Relaxed structures: BeS

Biaxial strain was applied to BeS in the (001) plane. Positive strain is tensile. The atoms and the rest of the lattice relaxed, so that the only stress is the imposed one.

BeS (P42/mnm), relaxed in PBEsol (GPAW):
{"group": "P4_2/mnm", "cell": {"a": 5.886, "c": 3.452}, "sites": [["Be", "4f", 0.169, 0.169, 0], ["S", "4g", 0.1913, 0.8087, 0]]}

BeS (P42/mnm), +1.5% biaxial strain in the (001) plane, relaxed in r2SCAN (VASP):
{"group": "P4_2/mnm", "cell": {"a": 6.001, "c": 3.437}, "sites": [["Be", "4f", 0.1696, 0.1696, 0], ["S", "4g", 0.1892, 0.8108, 0]]}

BeS (P42/mnm), +1.5% biaxial strain in the (001) plane, relaxed in PBEsol (GPAW):
{"group": "P4_2/mnm", "cell": {"a": 5.974, "c": 3.424}, "sites": [["Be", "4f", 0.1694, 0.1694, 0], ["S", "4g", 0.189, 0.811, 0]]}

BeS (P42/mnm), +3% biaxial strain in the (001) plane, relaxed in r2SCAN (VASP):
{"group": "P4_2/mnm", "cell": {"a": 6.089, "c": 3.415}, "sites": [["Be", "4f", 0.1703, 0.1703, 0], ["S", "4g", 0.1873, 0.8127, 0]]}

BeS (P42/mnm), +3% biaxial strain in the (001) plane, relaxed in PBEsol (GPAW):
{"group": "P4_2/mnm", "cell": {"a": 6.063, "c": 3.4}, "sites": [["Be", "4f", 0.1699, 0.1699, 0], ["S", "4g", 0.187, 0.813, 0]]}

BeS (P42/mnm), +4.5% biaxial strain in the (001) plane, relaxed in r2SCAN (VASP):
{"group": "P4_2/mnm", "cell": {"a": 6.178, "c": 3.396}, "sites": [["Be", "4f", 0.171, 0.171, 0], ["S", "4g", 0.1856, 0.8144, 0]]}

BeS (P42/mnm), +4.5% biaxial strain in the (001) plane, relaxed in PBEsol (GPAW):
{"group": "P4_2/mnm", "cell": {"a": 6.151, "c": 3.379}, "sites": [["Be", "4f", 0.1705, 0.1705, 0], ["S", "4g", 0.1851, 0.8149, 0]]}

BeS (P42/mnm), +4.5% biaxial strain in the (001) plane, other dimensions held, relaxed in r2SCAN (VASP):
{"group": "P4_2/mnm", "cell": {"a": 6.178, "c": 3.463}, "sites": [["Be", "4f", 0.1711, 0.1711, 0], ["S", "4g", 0.1865, 0.8135, 0]]}

BeS (P42/mnm), +4.5% biaxial strain in the (001) plane, other dimensions held, relaxed in PBEsol (GPAW):
{"group": "P4_2/mnm", "cell": {"a": 6.151, "c": 3.452}, "sites": [["Be", "4f", 0.1708, 0.1708, 0], ["S", "4g", 0.1862, 0.8138, 0]]}
